Relaxed structures: Sc2Ru4GaAl

One point defect at a time was put into Sc2Ru4GaAl: Ga-on-Al antisite; Ru-on-Sc antisite (site 1 of 2); Sc vacancy (site 2 of 2). The perfect cell has 32 atoms. Its lattice was held, and the atoms relaxed.

A neutral Ga-on-Al antisite in Sc2Ru4GaAl (P4/mmm), 32-atom cell, relaxed in r2SCAN:
{"group": "I4/mmm", "cell": {"a": 8.738, "c": 12.374}, "sites": [["Al", "2a", 0, 0, 0], ["Al", "4c", 0, 0.5, 0], ["Ga", "2b", 0, 0, 0.5], ["Ga", "8f", 0.25, 0.25, 0.25], ["Ru", "16n", 0, 0.2501, 0.1248], ["Ru", "16n", 0, 0.2502, 0.3753], ["Sc", "4d", 0, 0.5, 0.25], ["Sc", "4e", 0, 0, 0.2502], ["Sc", "8h", 0.25, 0.25, 0.5]]}

A neutral Ga-on-Al antisite in Sc2Ru4GaAl (P4/mmm), 32-atom cell, relaxed in PBEsol:
{"group": "I4/mmm", "cell": {"a": 8.691, "c": 12.3}, "sites": [["Al", "2b", 0, 0, 0.5], ["Al", "4c", 0, 0.5, 0], ["Ga", "2a", 0, 0, 0], ["Ga", "8f", 0.25, 0.25, 0.25], ["Ru", "16n", 0, 0.2501, 0.3751], ["Ru", "16n", 0, 0.2502, 0.1247], ["Sc", "4d", 0, 0.5, 0.25], ["Sc", "4e", 0, 0, 0.2497], ["Sc", "8h", 0.2499, 0.2499, 0]]}

A neutral Ru-on-Sc antisite (site 1 of 2) in Sc2Ru4GaAl (P4/mmm), 32-atom cell, relaxed in r2SCAN:
{"group": "I4/mmm", "cell": {"a": 8.738, "c": 12.374}, "sites": [["Al", "8h", 0.248, 0.248, 0.5], ["Ga", "4d", 0, 0.5, 0.25], ["Ga", "4e", 0, 0, 0.2544], ["Ru", "2a", 0, 0, 0], ["Ru", "16n", 0, 0.2424, 0.121], ["Ru", "16n", 0, 0.2522, 0.3749], ["Sc", "2b", 0, 0, 0.5], ["Sc", "4c", 0, 0.5, 0], ["Sc", "8f", 0.25, 0.25, 0.25]]}

A neutral Ru-on-Sc antisite (site 1 of 2) in Sc2Ru4GaAl (P4/mmm), 32-atom cell, relaxed in PBEsol:
{"group": "I4/mmm", "cell": {"a": 8.691, "c": 12.3}, "sites": [["Al", "8h", 0.2485, 0.2485, 0.5], ["Ga", "4d", 0, 0.5, 0.25], ["Ga", "4e", 0, 0, 0.2538], ["Ru", "2a", 0, 0, 0], ["Ru", "16n", 0, 0.2431, 0.1215], ["Ru", "16n", 0, 0.2521, 0.3749], ["Sc", "2b", 0, 0, 0.5], ["Sc", "4c", 0, 0.5, 0], ["Sc", "8f", 0.25, 0.25, 0.25]]}

A neutral Sc vacancy (site 2 of 2) in Sc2Ru4GaAl (P4/mmm), 32-atom cell, relaxed in r2SCAN:
31
Lattice="0 8.738 0 -8.738 0 0 4.369 -4.369 6.1868" pbc="T T T"
Sc -0.026 0.075 0.046
Sc -0.026 4.293 0.046
Al -2.261 6.553 0.106
Ru -2.239 0.017 1.491
Ru -2.239 4.351 1.491
Ru -4.466 6.553 1.477
Ru -0.033 6.553 1.486
Ru -6.563 0.084 1.592
Ru -6.563 4.284 1.592
Ru -4.531 2.184 1.705
Ru 1.441 2.184 2.573
Ga -4.325 -0.113 3.049
Sc -2.125 2.184 3.026
Ga -4.325 4.481 3.049
Ga -0.085 -0.092 3.1
Ga -0.085 4.46 3.1
Sc -2.245 6.553 3.06
Sc 2.123 6.553 3.081
Ru -4.894 2.184 4.28
Ru 2.213 0.201 4.531
Ru 2.213 4.167 4.531
Ru -4.454 -2.185 4.635
Ru -0.079 -2.185 4.597
Ru -2.238 0.023 4.634
Ru 0.074 2.184 4.581
Ru -2.238 4.345 4.634
Al -2.169 -2.185 6.067
Al 2.013 -2.185 6.074
Sc -0.036 -0.018 6.15
Al -2.255 2.184 6.142
Sc -0.036 4.386 6.15

A neutral Sc vacancy (site 2 of 2) in Sc2Ru4GaAl (P4/mmm), 32-atom cell, relaxed in PBEsol:
31
Lattice="0 8.691 0 -8.691 0 0 4.3455 -4.3455 6.1502" pbc="T T T"
Sc -0.031 0.092 0.056
Sc -0.031 4.252 0.056
Al -2.238 6.518 0.086
Ru -2.235 0.012 1.482
Ru -2.235 4.333 1.482
Ru -4.454 6.518 1.461
Ru -0.037 6.518 1.481
Ru -6.52 0.068 1.577
Ru -6.52 4.277 1.577
Ru -4.502 2.172 1.69
Ru 1.469 2.172 2.585
Ga -4.309 -0.098 3.039
Sc -2.092 2.172 2.988
Ga -4.309 4.443 3.039
Sc -2.243 6.518 3.036
Ga -0.079 -0.075 3.074
Ga -0.079 4.42 3.074
Sc 2.105 6.518 3.065
Ru -4.815 2.172 4.284
Ru 2.197 0.189 4.506
Ru 2.197 4.156 4.506
Ru -4.434 -2.173 4.598
Ru -0.087 -2.173 4.564
Ru -2.227 0.021 4.603
Ru 0.062 2.172 4.57
Ru -2.227 4.324 4.603
Al -2.17 -2.173 6.046
Al 2.009 -2.173 6.043
Sc -0.037 -0.022 6.109
Al -2.277 2.172 6.082
Sc -0.037 4.367 6.109
